Relaxed structures: TaNi2

Films of TaNi2 with (001) faces were cut to different thicknesses. Each has the bulk's composition, and bare surfaces. The in-plane lattice was held at the bulk's, and all atoms relaxed.

The (001) surface of TaNi2 (I4/mmm), 3.9 Å film, relaxed in PBEsol (VASP):
3
Lattice="3.1349 0 0 0 3.1349 0 0 0 15.5982" pbc="T T F"
Ni 0 0 6.473
Ta 1.567 1.567 7.799
Ni 0 0 9.126

The (001) surface of TaNi2 (I4/mmm), 7.8 Å film, relaxed in PBEsol (VASP):
6
Lattice="3.1349 0 0 0 3.1349 0 0 0 19.4957" pbc="T T F"
Ni 0 0 6.569
Ta 1.567 1.567 7.793
Ni 0 0 9.131
Ni 1.567 1.567 10.365
Ta 0 0 11.703
Ni 1.567 1.567 12.927

The (001) surface of TaNi2 (I4/mmm), 11.7 Å film, relaxed in PBEsol (VASP):
9
Lattice="3.1349 0 0 0 3.1349 0 0 0 23.3932" pbc="T T F"
Ni 0 0 6.563
Ta 1.567 1.567 7.796
Ni 0 0 9.118
Ni 1.567 1.567 10.384
Ta 0 0 11.697
Ni 1.567 1.567 13.009
Ni 0 0 14.275
Ta 1.567 1.567 15.597
Ni 0 0 16.83

The (001) surface of TaNi2 (I4/mmm), 15.6 Å film, relaxed in PBEsol (VASP):
12
Lattice="3.1349 0 0 0 3.1349 0 0 0 27.2907" pbc="T T F"
Ni 0 0 6.557
Ta 1.567 1.567 7.793
Ni 0 0 9.115
Ni 1.567 1.567 10.381
Ta 0 0 11.698
Ni 1.567 1.567 12.994
Ni 0 0 14.297
Ta 1.567 1.567 15.592
Ni 0 0 16.91
Ni 1.567 1.567 18.176
Ta 0 0 19.498
Ni 1.567 1.567 20.733
